Tetragonal Hf3VCN2 from first principles

Hf3VCN2 was modelled from Hf3NbCN2 (I4mm; itself made from Hf4N3 by substitution) by replacing Nb by V.

Method
r2SCAN: meta-GGA DFT, gave the structure
HSE06: hybrid DFT, relaxed for itself

Computing times, on virtual CPUs of a shared AMD EPYC server
Method | k-points | One run
r2SCAN | 12×12×12 | 2.3 min on 1 CPU
r2SCAN+rVV10 | 12×12×12 | 1.8 min on 1 CPU
HSEsol | 10×10×10 | 73 s on 12 CPUs
HSE06 | 10×10×10 | 66 s on 12 CPUs
One run is the wall time to compute the 7-atom cell from scratch, at fixed geometry with those k-points, plus any analysis of its bands, orbitals and charges, which differs between methods.

The formation energy's elemental references include diamond-cubic C. The resistivity is only the part that phonons cause in a perfect, ordered crystal, by the Boltzmann equation with harmonic phonons and no thermal expansion. In tests, half of 74 compounds measured 1.1 to 2 times r2SCAN's value, or 1.2 to 2.1 times PBEsol's, in part from their defects. A quarter measured more, carbides often several times as much, and a few about a third less than was computed. Spin-orbit coupling is left out, and can matter with Hf: in tests with Ta, W, Re, Ir and Pt, leaving it out put the resistivity 4 to 36% low. With a mean free path under about 3 nm a real metal's resistivity begins to saturate. That is left out, and may be why PBEsol puts titanium's and vanadium's about 25% high. Vanadium's is 60% high in r2SCAN, which makes its coupling too strong. The mean over directions is the inverse of the mean conductivity, and is near a polycrystal's value. HSE06 tends to make a metal's bands too wide and its moments too large, so a GGA is often nearer to measurement.

Structure
The crystal is tetragonal, I4mm (No. 107), with a = 4.453 Å, c = 8.990 Å. Its sites are C 2a (0, 0, 0.499); N 4b (0, 1/2, 0.246); V 2a (0, 0, 0.275); Hf 4b (0, 1/2, 0.498), 2a (0, 0, 0.739).

Properties
Formation energy (eV/atom): r2SCAN gives −1.193, HSE06 gives −1.100
Volume per atom (Å³): r2SCAN gives 12.74, HSE06 gives 12.68
Resistivity from phonons at 300 K (mean over directions), in μΩ cm: r2SCAN gives 87.1

It has no band gap in r2SCAN, and the states at the Fermi level are mainly V d and Hf d. It has none in HSEsol or HSE06 either.

Stability
At 0 K, r2SCAN finds no imaginary vibration in a supercell of 448 atoms.